Relaxed structures: MgZn3Cd6S2Te8

In MgZn3Cd6S2Te8, every Mg atom was replaced by Be, Sn, Hg or Pb. Each began in the structure of MgZn3Cd6S2Te8, and the atoms and the lattice relaxed within its symmetry.

MgZn3Cd6S2Te8 (P1), relaxed in HSE06 (VASP):
20
Lattice="-4.444 -0.0031 -6.2636 -4.443 0.0043 6.2628 2.2204 11.1035 3.1383" pbc="T T T"
Te -4.443 4.299 -1.501
Mg -4.445 1.901 -0.07
Cd -4.448 6.706 -0.074
Cd -4.452 11.082 0.257
Cd 0.007 11.067 0.252
Te -6.726 2.11 1.512
Te -2.162 2.11 1.507
Te -6.669 6.917 1.632
Te -2.219 6.878 1.623
S -2.224 11.015 1.644
Cd -6.667 4.49 3.056
Cd -2.222 4.471 3.064
Zn -2.224 9.13 3.065
Zn -6.664 9.186 3.081
Te -4.439 8.99 4.573
Te -0.006 9.021 4.566
S -4.443 0.009 4.819
Te -4.446 4.206 4.769
Zn -4.443 1.929 6.221
Cd -4.439 6.645 6.176

MgZn3Cd6S2Te8 (P1), relaxed in PBEsol (VASP):
20
Lattice="-4.4013 -0.0053 -6.1852 -4.4015 0.0048 6.1854 2.2013 11.0028 3.1015" pbc="T T T"
Te -4.402 4.267 -1.473
Mg -4.402 1.866 -0.067
Cd -4.407 6.656 -0.071
Cd -4.414 10.977 0.261
Cd 0.011 10.958 0.254
Te -6.676 2.094 1.503
Te -2.126 2.094 1.495
Te -2.195 6.826 1.605
Te -6.608 6.868 1.617
S -2.201 10.89 1.61
Cd -2.199 4.441 3.025
Cd -6.606 4.46 3.021
Zn -2.2 9.047 3.032
Zn -6.596 9.108 3.046
Te -4.393 8.903 4.512
Te -0.003 8.946 4.502
Te -4.403 4.152 4.712
S -4.401 0.009 4.759
Zn -4.399 1.903 6.145
Cd -4.397 6.573 6.095

BeZn3Cd6S2Te8 (P1), relaxed in PBEsol (VASP):
20
Lattice="-4.3311 0.0074 -6.128 -4.3315 -0.0083 6.1282 2.1667 10.8188 3.0501" pbc="T T T"
Cd -6.493 0.055 -2.809
Cd -2.172 0.082 -2.799
Te -4.334 3.933 -1.45
S -4.331 0.151 -1.34
Be -4.33 1.844 -0.112
Cd -4.324 6.376 -0.108
Te -6.378 2.033 1.305
Te -2.281 2.033 1.312
Te -6.488 6.707 1.609
Te -2.176 6.763 1.628
Cd -2.165 4.313 2.949
Cd -6.501 4.287 2.957
Zn -6.497 8.943 3.011
Zn -2.158 9.025 3.039
Te 0.012 8.746 4.51
Te -4.337 8.801 4.5
S -4.332 -0.007 4.716
Te -4.331 4.086 4.669
Cd -4.341 6.48 6.047
Zn -4.33 1.868 6.091

BeZn3Cd6S2Te8 (P1), relaxed in r2SCAN (VASP):
20
Lattice="-4.3699 0.0078 -6.1868 -4.3701 -0.009 6.187 2.1865 10.9154 3.0786" pbc="T T T"
Cd -6.553 0.055 -2.837
Cd -2.19 0.083 -2.823
Te -4.372 3.972 -1.467
S -4.371 0.148 -1.34
Be -4.369 1.855 -0.12
Cd -4.36 6.439 -0.114
Te -6.438 2.05 1.32
Te -2.296 2.05 1.325
Te -6.545 6.766 1.62
Te -2.196 6.826 1.642
Cd -6.558 4.325 2.983
Cd -2.183 4.352 2.973
Zn -6.551 9.017 3.033
Zn -2.186 9.101 3.079
Te 0.014 8.828 4.545
Te -4.381 8.879 4.544
Te -4.369 4.122 4.711
S -4.369 -0.007 4.771
Zn -4.365 1.89 6.147
Cd -4.38 6.537 6.105

Zn3SnCd6S2Te8 (P1), relaxed in PBEsol (VASP) (doubtful: the result may have an error that comes from the set-up or the analysis):
20
Lattice="-4.3406 -0.0346 -6.1676 -4.4328 0.0852 6.2325 2.1052 11.3033 3.1897" pbc="T T T"
Cd -2.221 4.678 -3.005
Te -4.43 4.644 -1.314
Sn -4.619 1.899 -0.174
Zn -0.04 1.96 0.002
Cd -4.449 7.054 0.065
Cd 0.041 11.161 0.304
Cd -4.465 11.245 0.35
Te -2.201 2.177 1.549
S -2.201 10.82 1.481
Te -2.197 6.898 1.668
Te -6.844 2.303 1.822
Te -6.629 7.171 1.786
Zn -2.225 9.136 3.03
Cd -2.249 4.525 3.096
Zn -6.605 9.448 3.198
Te -0.074 9.282 4.538
Te -4.365 9.184 4.594
S -4.362 0.123 4.842
Te -4.42 4.347 4.853
Cd -4.432 6.84 6.183

Zn3SnCd6S2Te8 (P1), relaxed in r2SCAN (VASP):
20
Lattice="-4.3801 -0.0409 -6.2272 -4.468 0.0923 6.2892 2.1242 11.4197 3.2316" pbc="T T T"
Cd -2.244 4.719 -3.036
Te -4.47 4.703 -1.321
Sn -4.648 1.945 -0.166
Zn -0.043 1.972 0.004
Cd -4.48 7.134 0.072
Cd 0.034 11.264 0.321
Cd -4.497 11.345 0.364
S -2.221 10.919 1.506
Te -2.22 2.2 1.573
Te -2.215 6.967 1.695
Te -6.899 2.323 1.831
Te -6.685 7.247 1.802
Cd -2.273 4.574 3.138
Zn -2.239 9.231 3.057
Zn -6.655 9.543 3.232
Te -4.398 9.285 4.636
Te -0.072 9.38 4.581
S -4.399 0.128 4.893
Te -4.466 4.393 4.904
Cd -4.47 6.918 6.243

Zn3HgCd6S2Te8 (P1), relaxed in PBEsol (VASP):
20
Lattice="-4.4077 -0.0051 -6.202 -4.4073 0.0049 6.2017 2.2041 11.0201 3.1098" pbc="T T T"
Te -4.408 4.306 -1.5
Cd -4.413 6.685 -0.083
Hg -4.41 1.936 0.043
Cd -0.001 10.944 0.263
Cd -4.403 10.971 0.273
Te -6.746 2.09 1.543
Te -2.069 2.091 1.534
Te -2.2 6.832 1.595
Te -6.618 6.883 1.606
S -2.203 10.88 1.611
Cd -6.61 4.483 3.022
Cd -2.208 4.458 3.027
Zn -6.605 9.119 3.049
Zn -2.204 9.052 3.03
Te -4.398 8.909 4.511
Te -0.005 8.968 4.499
Te -4.41 4.155 4.713
Zn -4.405 1.893 6.117
Cd -4.405 6.582 6.102
S -2.201 11.015 7.864

Zn3HgCd6S2Te8 (P1), relaxed in r2SCAN (VASP):
20
Lattice="-4.4483 -0.0061 -6.2544 -4.4475 0.0063 6.2539 2.224 11.1242 3.1382" pbc="T T T"
Te -4.444 4.348 -1.508
Cd -4.449 6.753 -0.087
Hg -4.446 1.955 0.063
Cd -0.004 11.047 0.272
Cd -4.443 11.071 0.281
Te -2.08 2.109 1.547
Te -6.811 2.108 1.554
Te -6.676 6.948 1.618
Te -2.218 6.894 1.609
S -2.225 10.976 1.632
Cd -6.671 4.525 3.046
Cd -2.22 4.499 3.055
Zn -2.236 9.131 3.05
Zn -6.677 9.2 3.072
Te -4.446 9 4.545
Te -0.014 9.056 4.533
Te -4.447 4.198 4.75
Cd -4.443 6.652 6.15
Zn -4.444 1.919 6.163
S -2.223 11.122 7.942

Zn3PbCd6S2Te8 (P1), relaxed in PBEsol (VASP) (doubtful: the result may have an error that comes from the set-up or the analysis):
20
Lattice="-4.4006 -0.046 -6.1972 -4.424 0.0486 6.2138 2.1968 11.3218 3.1822" pbc="T T T"
Te -4.409 4.685 -1.402
Pb -4.463 1.901 -0.178
Cd -4.433 7.065 0.011
Cd -4.471 11.217 0.319
Cd 0.055 11.157 0.286
S -2.21 10.802 1.447
Te -2.058 2.187 1.649
Te -2.196 6.906 1.638
Te -6.815 2.225 1.739
Te -6.633 7.129 1.71
Zn -2.216 9.133 3.014
Cd -2.216 4.567 3.118
Cd -6.616 4.702 3.133
Zn -6.607 9.401 3.138
Te -0.045 9.298 4.505
Te -4.371 9.14 4.559
S -4.409 0.073 4.819
Te -4.413 4.305 4.825
Zn -4.419 1.997 6.217
Cd -4.402 6.797 6.162

Zn3PbCd6S2Te8 (P1), relaxed in r2SCAN (VASP):
20
Lattice="-4.4447 -0.0508 -6.2552 -4.4608 0.0508 6.2667 2.2224 11.4339 3.2175" pbc="T T T"
Te -4.447 4.737 -1.418
Pb -4.486 1.93 -0.18
Cd -4.465 7.137 0.01
Cd -4.509 11.315 0.327
Cd 0.055 11.256 0.297
S -2.23 10.906 1.469
Te -6.862 2.237 1.746
Te -2.07 2.207 1.674
Te -2.212 6.976 1.656
Te -6.69 7.197 1.72
Zn -2.243 9.225 3.035
Cd -2.231 4.616 3.15
Cd -6.67 4.744 3.157
Zn -6.677 9.487 3.161
Te -0.052 9.392 4.543
Te -4.415 9.233 4.592
S -4.449 0.075 4.872
Te -4.449 4.345 4.87
Cd -4.435 6.868 6.213
Zn -4.452 2.016 6.283
